Relaxed structures: In2Al2AsSb3

In In2Al2AsSb3, every Al atom was replaced by B or Ga. Each began in the structure of In2Al2AsSb3, and the atoms and the lattice relaxed within its symmetry.

In2Al2AsSb3 (P-4m2), relaxed in MS1 (VASP):
{"group": "P-4m2", "cell": {"a": 4.434, "c": 12.546}, "sites": [["Al", "2g", 0, 0.5, 0.8775], ["As", "1c", 0.5, 0.5, 0.5], ["In", "2g", 0, 0.5, 0.3799], ["Sb", "1b", 0.5, 0.5, 0], ["Sb", "2e", 0, 0, 0.2433]]}

In2Al2AsSb3 (P-4m2), relaxed in HSEsol (our DFT code):
{"group": "P-4m2", "cell": {"a": 4.377, "c": 12.398}, "sites": [["Al", "2g", 0, 0.5, 0.8775], ["As", "1c", 0.5, 0.5, 0.5], ["In", "2g", 0, 0.5, 0.3807], ["Sb", "1b", 0.5, 0.5, 0], ["Sb", "2e", 0, 0, 0.2433]]}

In2Al2AsSb3 (P-4m2), relaxed in rev-vdW-DF2 (CP2K):
{"group": "P-4m2", "cell": {"a": 4.466, "c": 12.668}, "sites": [["Al", "2g", 0, 0.5, 0.8782], ["As", "1c", 0.5, 0.5, 0.5], ["In", "2g", 0, 0.5, 0.38], ["Sb", "1b", 0.5, 0.5, 0], ["Sb", "2e", 0, 0, 0.2418]]}

In2B2AsSb3 (P-4m2), relaxed in PBEsol (our DFT code):
{"group": "P-4m2", "cell": {"a": 4.005, "c": 11.935}, "sites": [["As", "1c", 0.5, 0.5, 0.5], ["B", "2g", 0, 0.5, 0.8976], ["In", "2g", 0, 0.5, 0.3632], ["Sb", "1b", 0.5, 0.5, 0], ["Sb", "2e", 0, 0, 0.2043]]}

In2B2AsSb3 (P-4m2), relaxed in r2SCAN+SOC (our DFT code):
{"group": "P-4m2", "cell": {"a": 4.031, "c": 12.0}, "sites": [["As", "1c", 0.5, 0.5, 0.5], ["B", "2g", 0, 0.5, 0.8968], ["In", "2g", 0, 0.5, 0.3641], ["Sb", "1b", 0.5, 0.5, 0], ["Sb", "2e", 0, 0, 0.2065]]}

In2B2AsSb3 (P-4m2), relaxed in MS1 (VASP):
{"group": "P-4m2", "cell": {"a": 4.028, "c": 12.026}, "sites": [["As", "1c", 0.5, 0.5, 0.5], ["B", "2g", 0, 0.5, 0.8968], ["In", "2g", 0, 0.5, 0.3636], ["Sb", "1b", 0.5, 0.5, 0], ["Sb", "2e", 0, 0, 0.2067]]}

In2B2AsSb3 (P-4m2), relaxed in HSE06 (our DFT code):
{"group": "P-4m2", "cell": {"a": 4.017, "c": 11.969}, "sites": [["As", "1c", 0.5, 0.5, 0.5], ["B", "2g", 0, 0.5, 0.897], ["In", "2g", 0, 0.5, 0.3637], ["Sb", "1b", 0.5, 0.5, 0], ["Sb", "2e", 0, 0, 0.2061]]}

In2B2AsSb3 (P-4m2), relaxed in HSEsol (our DFT code):
{"group": "P-4m2", "cell": {"a": 3.985, "c": 11.861}, "sites": [["As", "1c", 0.5, 0.5, 0.5], ["B", "2g", 0, 0.5, 0.8968], ["In", "2g", 0, 0.5, 0.3639], ["Sb", "1b", 0.5, 0.5, 0], ["Sb", "2e", 0, 0, 0.2065]]}

In2Ga2AsSb3 (P-4m2), relaxed in PBEsol (our DFT code):
{"group": "P-4m2", "cell": {"a": 4.386, "c": 12.449}, "sites": [["As", "1c", 0.5, 0.5, 0.5], ["Ga", "2g", 0, 0.5, 0.8788], ["In", "2g", 0, 0.5, 0.3798], ["Sb", "1b", 0.5, 0.5, 0], ["Sb", "2e", 0, 0, 0.2413]]}

In2Ga2AsSb3 (P-4m2), relaxed in r2SCAN+SOC (our DFT code):
{"group": "P-4m2", "cell": {"a": 4.403, "c": 12.505}, "sites": [["As", "1c", 0.5, 0.5, 0.5], ["Ga", "2g", 0, 0.5, 0.8788], ["In", "2g", 0, 0.5, 0.3798], ["Sb", "1b", 0.5, 0.5, 0], ["Sb", "2e", 0, 0, 0.2413]]}

In2Ga2AsSb3 (P-4m2), relaxed in MS1 (VASP):
{"group": "P-4m2", "cell": {"a": 4.409, "c": 12.548}, "sites": [["As", "1c", 0.5, 0.5, 0.5], ["Ga", "2g", 0, 0.5, 0.8796], ["In", "2g", 0, 0.5, 0.3789], ["Sb", "1b", 0.5, 0.5, 0], ["Sb", "2e", 0, 0, 0.2408]]}

In2Ga2AsSb3 (P-4m2), relaxed in HSE06 (our DFT code):
{"group": "P-4m2", "cell": {"a": 4.404, "c": 12.501}, "sites": [["As", "1c", 0.5, 0.5, 0.5], ["Ga", "2g", 0, 0.5, 0.8786], ["In", "2g", 0, 0.5, 0.3798], ["Sb", "1b", 0.5, 0.5, 0], ["Sb", "2e", 0, 0, 0.2417]]}

In2Ga2AsSb3 (P-4m2), relaxed in HSEsol (our DFT code):
{"group": "P-4m2", "cell": {"a": 4.358, "c": 12.37}, "sites": [["As", "1c", 0.5, 0.5, 0.5], ["Ga", "2g", 0, 0.5, 0.8787], ["In", "2g", 0, 0.5, 0.3798], ["Sb", "1b", 0.5, 0.5, 0], ["Sb", "2e", 0, 0, 0.2416]]}

In2Ga2AsSb3 (P-4m2), held on the lattice of In2Al2AsSb3, relaxed in r2SCAN (our DFT code):
{"group": "P-4m2", "cell": {"a": 4.422, "c": 12.507}, "sites": [["As", "1c", 0.5, 0.5, 0.5], ["Ga", "2g", 0, 0.5, 0.8788], ["In", "2g", 0, 0.5, 0.3798], ["Sb", "1b", 0.5, 0.5, 0], ["Sb", "2e", 0, 0, 0.2412]]}

In2Ga2AsSb3 (P-4m2), held on the lattice of In2Al2AsSb3, relaxed in PBEsol (our DFT code):
{"group": "P-4m2", "cell": {"a": 4.406, "c": 12.443}, "sites": [["As", "1c", 0.5, 0.5, 0.5], ["Ga", "2g", 0, 0.5, 0.8788], ["In", "2g", 0, 0.5, 0.3798], ["Sb", "1b", 0.5, 0.5, 0], ["Sb", "2e", 0, 0, 0.2414]]}

In2Ga2AsSb3 (P-4m2), held on the lattice of In2Al2AsSb3, relaxed in r2SCAN+SOC (our DFT code):
{"group": "P-4m2", "cell": {"a": 4.42, "c": 12.506}, "sites": [["As", "1c", 0.5, 0.5, 0.5], ["Ga", "2g", 0, 0.5, 0.8788], ["In", "2g", 0, 0.5, 0.3798], ["Sb", "1b", 0.5, 0.5, 0], ["Sb", "2e", 0, 0, 0.2413]]}

In2Ga2AsSb3 (P-4m2), held on the lattice of In2Al2AsSb3, relaxed in MS1 (VASP):
{"group": "P-4m2", "cell": {"a": 4.437, "c": 12.528}, "sites": [["As", "1c", 0.5, 0.5, 0.5], ["Ga", "2g", 0, 0.5, 0.8793], ["In", "2g", 0, 0.5, 0.379], ["Sb", "1b", 0.5, 0.5, 0], ["Sb", "2e", 0, 0, 0.241]]}

In2Ga2AsSb3 (P-4m2), held on the lattice of In2Al2AsSb3, relaxed in HSE06 (our DFT code):
{"group": "P-4m2", "cell": {"a": 4.417, "c": 12.496}, "sites": [["As", "1c", 0.5, 0.5, 0.5], ["Ga", "2g", 0, 0.5, 0.8786], ["In", "2g", 0, 0.5, 0.3798], ["Sb", "1b", 0.5, 0.5, 0], ["Sb", "2e", 0, 0, 0.2417]]}

In2Ga2AsSb3 (P-4m2), held on the lattice of In2Al2AsSb3, relaxed in HSEsol (our DFT code):
{"group": "P-4m2", "cell": {"a": 4.38, "c": 12.382}, "sites": [["As", "1c", 0.5, 0.5, 0.5], ["Ga", "2g", 0, 0.5, 0.8786], ["In", "2g", 0, 0.5, 0.3798], ["Sb", "1b", 0.5, 0.5, 0], ["Sb", "2e", 0, 0, 0.2417]]}
